Relaxed structures: Sc6TaO12

In Sc6TaO12, every Sc atom was replaced by Gd, Yb or Lu. Each began in the structure of Sc6TaO12, and the atoms and the lattice relaxed within its symmetry.

Lu6TaO12 (R-3), held on the lattice of Sc6TaO12, relaxed in PBEsol (VASP):
{"group": "R-3", "cell": {"a": 9.254, "c": 8.704}, "sites": [["Lu", "18f", 0.048, 0.7856, 0.6456], ["O", "18f", 0.0358, 0.8171, 0.3961], ["O", "18f", 0.0443, 0.8457, 0.8845], ["Ta", "3a", 0, 0, 0]]}
